Relaxed structures: Ni5Pb

In Ni5Pb, every Ni atom was replaced by Cu, Zn or Ag. Each began in the structure of Ni5Pb, and the atoms and the lattice relaxed within its symmetry.

Cu5Pb (R32), relaxed in r2SCAN (our DFT code):
{"group": "R32", "cell": {"a": 4.695, "c": 13.028}, "sites": [["Cu", "6c", 0, 0, 0.1704], ["Cu", "9d", 0, 0.6872, 0], ["Pb", "3b", 0, 0, 0.5]]}

Cu5Pb (R32), relaxed in HSE06 (our DFT code):
{"group": "R32", "cell": {"a": 4.732, "c": 13.288}, "sites": [["Cu", "6c", 0, 0, 0.1669], ["Cu", "9d", 0, 0.6832, 0], ["Pb", "3b", 0, 0, 0.5]]}

Zn5Pb (R32), unstable to distortion according to a learned potential, relaxed in PBEsol (our DFT code):
{"group": "R32", "cell": {"a": 4.559, "c": 18.28}, "sites": [["Pb", "3b", 0, 0, 0.5], ["Zn", "6c", 0, 0, 0.2166], ["Zn", "9d", 0, 0.6727, 0]]}

Zn5Pb (R32), unstable to distortion according to a learned potential, relaxed in r2SCAN (our DFT code):
{"group": "R32", "cell": {"a": 4.549, "c": 18.752}, "sites": [["Pb", "3b", 0, 0, 0.5], ["Zn", "6c", 0, 0, 0.2179], ["Zn", "9d", 0, 0.6715, 0]]}

Zn5Pb (R32), unstable to distortion according to a learned potential, relaxed in HSE06 (our DFT code):
{"group": "R32", "cell": {"a": 4.689, "c": 18.163}, "sites": [["Pb", "3b", 0, 0, 0.5], ["Zn", "6c", 0, 0, 0.2129], ["Zn", "9d", 0, 0.6757, 0]]}

Ag5Pb (R32), relaxed in AM05 (VASP):
{"group": "R32", "cell": {"a": 5.128, "c": 14.411}, "sites": [["Ag", "6c", 0, 0, 0.1696], ["Ag", "9d", 0, 0.676, 0], ["Pb", "3b", 0, 0, 0.5]]}

Ag5Pb (R32), relaxed in r2SCAN (our DFT code):
{"group": "R32", "cell": {"a": 5.199, "c": 14.604}, "sites": [["Ag", "6c", 0, 0, 0.1691], ["Ag", "9d", 0, 0.6766, 0], ["Pb", "3b", 0, 0, 0.5]]}

Ag5Pb (R32), relaxed in HSE06 (our DFT code):
{"group": "R32", "cell": {"a": 5.213, "c": 14.796}, "sites": [["Ag", "6c", 0, 0, 0.1685], ["Ag", "9d", 0, 0.6748, 0], ["Pb", "3b", 0, 0, 0.5]]}

Zn5Pb (R32), held on the lattice of Ni5Pb, relaxed in PBEsol (our DFT code):
{"group": "R32", "cell": {"a": 4.471, "c": 12.723}, "sites": [["Pb", "3b", 0, 0, 0.5], ["Zn", "6c", 0, 0, 0.1756], ["Zn", "9d", 0, 0.6865, 0]]}

Zn5Pb (R32), held on the lattice of Ni5Pb, relaxed in r2SCAN (our DFT code):
{"group": "R32", "cell": {"a": 4.493, "c": 12.824}, "sites": [["Pb", "3b", 0, 0, 0.5], ["Zn", "6c", 0, 0, 0.1758], ["Zn", "9d", 0, 0.6865, 0]]}

Zn5Pb (R32), held on the lattice of Ni5Pb, relaxed in HSE06 (our DFT code):
{"group": "R32", "cell": {"a": 4.556, "c": 13.232}, "sites": [["Pb", "3b", 0, 0, 0.5], ["Zn", "6c", 0, 0, 0.1758], ["Zn", "9d", 0, 0.6841, 0]]}
